Relaxed structures: MgSn2HgTe4

One point defect at a time was put into MgSn2HgTe4: Sn vacancy (site 2 of 2); Hg vacancy; Li interstitial. The perfect cell has 32 atoms. Its lattice was held, and the atoms relaxed.

A neutral Sn vacancy (site 2 of 2) in MgSn2HgTe4 (P2/m), 32-atom cell, relaxed in r2SCAN:
{"group": "C2/m", "cell": {"a": 15.213, "b": 8.722, "c": 14.554, "beta": 98.18}, "sites": [["Hg", "4f", 0.25, 0.25, 0.5], ["Hg", "4g", 0, 0.2543, 0], ["Mg", "4i", 0.1171, 0.5, 0.2609], ["Mg", "4i", 0.1175, 0, 0.2527], ["Sn", "2d", 0, 0.5, 0.5], ["Sn", "4i", 0.2487, 0, 0.003], ["Sn", "8j", 0.1262, 0.2458, 0.7449], ["Te", "4i", 0.0642, 0, 0.8675], ["Te", "4i", 0.0682, 0.5, 0.8688], ["Te", "4i", 0.1994, 0.5, 0.6241], ["Te", "4i", 0.2062, 0, 0.6276], ["Te", "8j", 0.0526, 0.2483, 0.3618], ["Te", "8j", 0.1728, 0.2488, 0.1253]]}

A neutral Sn vacancy (site 2 of 2) in MgSn2HgTe4 (P2/m), 32-atom cell, relaxed in PBEsol:
{"group": "C2/m", "cell": {"a": 14.982, "b": 8.638, "c": 14.383, "beta": 98.56}, "sites": [["Hg", "4f", 0.25, 0.25, 0.5], ["Hg", "4g", 0, 0.2537, 0], ["Mg", "4i", 0.1214, 0, 0.2528], ["Mg", "4i", 0.1217, 0.5, 0.2624], ["Sn", "2d", 0, 0.5, 0.5], ["Sn", "4i", 0.2498, 0, 0.003], ["Sn", "8j", 0.1249, 0.2455, 0.746], ["Te", "4i", 0.0588, 0, 0.8721], ["Te", "4i", 0.0615, 0.5, 0.8715], ["Te", "4i", 0.1956, 0.5, 0.6259], ["Te", "4i", 0.1997, 0, 0.6264], ["Te", "8j", 0.0585, 0.2479, 0.366], ["Te", "8j", 0.1805, 0.2503, 0.1288]]}

A neutral Hg vacancy in MgSn2HgTe4 (P2/m), 32-atom cell, relaxed in r2SCAN:
{"group": "C2/m", "cell": {"a": 15.213, "b": 8.722, "c": 14.554, "beta": 98.18}, "sites": [["Hg", "2d", 0, 0.5, 0.5], ["Hg", "4i", 0.2454, 0.5, 0.9983], ["Mg", "8j", 0.1217, 0.2478, 0.748], ["Sn", "4f", 0.25, 0.25, 0.5], ["Sn", "4g", 0, 0.2523, 0], ["Sn", "4i", 0.1255, 0, 0.2509], ["Sn", "4i", 0.1298, 0.5, 0.2568], ["Te", "4i", 0.0591, 0.5, 0.8637], ["Te", "4i", 0.0595, 0, 0.8644], ["Te", "4i", 0.1832, 0.5, 0.6325], ["Te", "4i", 0.1835, 0, 0.632], ["Te", "8j", 0.0605, 0.2509, 0.3704], ["Te", "8j", 0.1963, 0.2489, 0.1238]]}

A neutral Hg vacancy in MgSn2HgTe4 (P2/m), 32-atom cell, relaxed in PBEsol:
{"group": "C2/m", "cell": {"a": 14.982, "b": 8.638, "c": 14.383, "beta": 98.56}, "sites": [["Hg", "2d", 0, 0.5, 0.5], ["Hg", "4i", 0.2458, 0.5, 0.9989], ["Mg", "8j", 0.1228, 0.2479, 0.7485], ["Sn", "4f", 0.25, 0.25, 0.5], ["Sn", "4g", 0, 0.2523, 0], ["Sn", "4i", 0.1248, 0, 0.251], ["Sn", "4i", 0.1298, 0.5, 0.258], ["Te", "4i", 0.0608, 0.5, 0.8652], ["Te", "4i", 0.0629, 0, 0.8674], ["Te", "4i", 0.1813, 0, 0.6292], ["Te", "4i", 0.1835, 0.5, 0.6317], ["Te", "8j", 0.0586, 0.2502, 0.3726], ["Te", "8j", 0.1957, 0.2484, 0.1242]]}

A neutral Li interstitial in MgSn2HgTe4 (P2/m), 32-atom cell, relaxed in r2SCAN:
33
Lattice="0 8.7224 0 7.6064 -4.3612 -0.0429 -2.1531 0 -14.3939" pbc="T T T"
Sn 1.603 6.542 -14.392
Sn 1.603 2.181 -14.216
Te -1.005 2.181 -12.686
Te -0.963 6.542 -12.699
Te 2.972 -0.01 -12.622
Te 2.972 4.371 -12.622
Hg 4.041 -2.181 -10.779
Sn 0.293 -0.011 -10.8
Hg 4.093 2.181 -10.838
Sn 0.293 4.372 -10.8
Te 5.243 0.002 -9.028
Te 5.243 4.36 -9.028
Te 1.553 2.181 -8.892
Te 1.558 6.542 -8.841
Mg 2.791 0.032 -7.275
Sn -1.041 2.181 -7.254
Sn 6.519 2.181 -7.259
Mg 2.791 4.329 -7.275
Te 3.922 -2.181 -5.56
Te 3.909 2.181 -5.577
Te 0.251 -0.027 -5.439
Te 0.251 4.388 -5.439
Sn 5.344 -0.147 -3.758
Sn 5.344 4.509 -3.758
Hg 1.155 2.181 -3.604
Hg 1.369 6.542 -3.568
Li 3.798 2.181 -2.761
Te 6.371 -2.181 -1.681
Te 2.442 -0.027 -1.748
Te 6.407 2.181 -1.691
Te 2.442 4.388 -1.748
Mg 0.002 4.395 -0.005
Mg 0.002 8.689 -0.005

A neutral Li interstitial in MgSn2HgTe4 (P2/m), 32-atom cell, relaxed in PBEsol:
33
Lattice="0 8.6378 0 7.4909 -4.3189 -0.016 -2.1703 0 -14.2185" pbc="T T T"
Mg -2.162 4.351 -14.214
Sn 1.542 6.478 -14.187
Mg -2.162 8.606 -14.214
Sn 1.534 2.159 -14.039
Te -1.057 2.159 -12.51
Te -1.014 6.478 -12.521
Te 2.896 -0.008 -12.44
Te 2.896 4.327 -12.44
Sn 0.258 -0.007 -10.66
Hg 3.994 2.159 -10.672
Sn 0.258 4.326 -10.66
Hg 3.956 -2.159 -10.63
Te 5.124 0.001 -8.902
Te 5.124 4.318 -8.902
Te 1.518 2.159 -8.803
Te 1.518 6.478 -8.763
Mg 2.706 0.031 -7.159
Sn -1.061 2.159 -7.151
Mg 2.706 4.288 -7.159
Sn 6.396 2.159 -7.149
Te 3.815 -2.159 -5.469
Te 3.83 2.159 -5.464
Te 0.245 -0.024 -5.384
Te 0.245 4.343 -5.384
Sn 5.216 -0.143 -3.664
Sn 5.216 4.462 -3.664
Hg 1.123 2.159 -3.567
Hg 1.312 6.478 -3.545
Li 3.718 2.159 -2.7
Te 2.419 -0.041 -1.744
Te 6.322 2.159 -1.682
Te 2.419 4.36 -1.744
Te 6.302 -2.159 -1.635
